Relaxed structures: CaMn2P2

In CaMn2P2, every Ca atom was replaced by Mg, Sr, Ba or Eu. Each began in the structure of CaMn2P2, and the atoms and the lattice relaxed within its symmetry.

CaMn2P2 (P-3m1), spin-polarized, relaxed in HSEsol (our DFT code) (doubtful):
{"group": "P-3m1", "cell": {"a": 4.157, "c": 6.847}, "sites": [["Ca", "1a", 0, 0, 0], ["Mn", "2d", "1/3", "2/3", 0.3652], ["P", "2d", "1/3", "2/3", 0.7444]]}

CaMn2P2 (P-3m1), spin-polarized, relaxed in HSE06 (our DFT code) (doubtful):
{"group": "P-3m1", "cell": {"a": 4.196, "c": 6.909}, "sites": [["Ca", "1a", 0, 0, 0], ["Mn", "2d", "1/3", "2/3", 0.3649], ["P", "2d", "1/3", "2/3", 0.7441]]}

CaMn2P2 (P-3m1), spin-polarized, relaxed in LDA (CP2K):
{"group": "P-3m1", "cell": {"a": 3.697, "c": 6.635}, "sites": [["Ca", "1a", 0, 0, 0], ["Mn", "2d", "1/3", "2/3", 0.3838], ["P", "2d", "1/3", "2/3", 0.7177]]}

MgMn2P2 (P-3m1), spin-polarized, relaxed in r2SCAN (our DFT code) (doubtful):
{"group": "P-3m1", "cell": {"a": 3.811, "c": 6.274}, "sites": [["Mg", "1a", 0, 0, 0], ["Mn", "2d", "1/3", "2/3", 0.3725], ["P", "2d", "1/3", "2/3", 0.7413]]}

MgMn2P2 (P-3m1), spin-polarized, relaxed in HSEsol (our DFT code) (doubtful):
{"group": "P-3m1", "cell": {"a": 4.082, "c": 6.459}, "sites": [["Mg", "1a", 0, 0, 0], ["Mn", "2d", "1/3", "2/3", 0.3565], ["P", "2d", "1/3", "2/3", 0.7644]]}

MgMn2P2 (P-3m1), spin-polarized, relaxed in HSE06 (our DFT code) (doubtful):
{"group": "P-3m1", "cell": {"a": 4.114, "c": 6.518}, "sites": [["Mg", "1a", 0, 0, 0], ["Mn", "2d", "1/3", "2/3", 0.3558], ["P", "2d", "1/3", "2/3", 0.7648]]}

MgMn2P2 (P-3m1), spin-polarized, relaxed in LDA (CP2K):
{"group": "P-3m1", "cell": {"a": 3.664, "c": 6.15}, "sites": [["Mg", "1a", 0, 0, 0], ["Mn", "2d", "1/3", "2/3", 0.3649], ["P", "2d", "1/3", "2/3", 0.7201]]}

SrMn2P2 (P-3m1), spin-polarized, relaxed in r2SCAN (our DFT code) (doubtful):
{"group": "P-3m1", "cell": {"a": 4.215, "c": 7.189}, "sites": [["Mn", "2d", "1/3", "2/3", 0.3721], ["P", "2d", "1/3", "2/3", 0.7283], ["Sr", "1a", 0, 0, 0]]}

SrMn2P2 (P-3m1), spin-polarized, relaxed in HSE06 (our DFT code) (doubtful):
{"group": "P-3m1", "cell": {"a": 4.257, "c": 7.198}, "sites": [["Mn", "2d", "1/3", "2/3", 0.3706], ["P", "2d", "1/3", "2/3", 0.7317], ["Sr", "1a", 0, 0, 0]]}

BaMn2P2 (P-3m1), spin-polarized, relaxed in r2SCAN (our DFT code) (doubtful):
{"group": "P-3m1", "cell": {"a": 4.269, "c": 7.534}, "sites": [["Ba", "1a", 0, 0, 0], ["Mn", "2d", "1/3", "2/3", 0.3771], ["P", "2d", "1/3", "2/3", 0.7138]]}

BaMn2P2 (P-3m1), spin-polarized, relaxed in HSE06 (our DFT code) (doubtful):
{"group": "P-3m1", "cell": {"a": 4.32, "c": 7.52}, "sites": [["Ba", "1a", 0, 0, 0], ["Mn", "2d", "1/3", "2/3", 0.3768], ["P", "2d", "1/3", "2/3", 0.7197]]}

EuMn2P2 (P-3m1), spin-polarized, relaxed in r2SCAN (our DFT code):
{"group": "P-3m1", "cell": {"a": 3.908, "c": 6.881}, "sites": [["Eu", "1a", 0, 0, 0], ["Mn", "2d", "1/3", "2/3", 0.383], ["P", "2d", "1/3", "2/3", 0.7228]]}

EuMn2P2 (P-3m1), spin-polarized, relaxed in HSE06 (our DFT code) (doubtful):
{"group": "P-3m1", "cell": {"a": 4.239, "c": 7.121}, "sites": [["Eu", "1a", 0, 0, 0], ["Mn", "2d", "1/3", "2/3", 0.3691], ["P", "2d", "1/3", "2/3", 0.7341]]}

SrMn2P2 (P-3m1), held on the lattice of CaMn2P2, spin-polarized, relaxed in PBEsol (our DFT code):
{"group": "P-3m1", "cell": {"a": 3.726, "c": 6.686}, "sites": [["Mn", "2d", "1/3", "2/3", 0.3839], ["P", "2d", "1/3", "2/3", 0.7098], ["Sr", "1a", 0, 0, 0]]}

SrMn2P2 (P-3m1), held on the lattice of CaMn2P2, spin-polarized, relaxed in r2SCAN (our DFT code) (doubtful):
{"group": "P-3m1", "cell": {"a": 3.885, "c": 6.809}, "sites": [["Mn", "2d", "1/3", "2/3", 0.3817], ["P", "2d", "1/3", "2/3", 0.7152], ["Sr", "1a", 0, 0, 0]]}

SrMn2P2 (P-3m1), held on the lattice of CaMn2P2, spin-polarized, relaxed in HSE06 (our DFT code) (doubtful):
{"group": "P-3m1", "cell": {"a": 4.196, "c": 6.923}, "sites": [["Mn", "2d", "1/3", "2/3", 0.3681], ["P", "2d", "1/3", "2/3", 0.7354], ["Sr", "1a", 0, 0, 0]]}
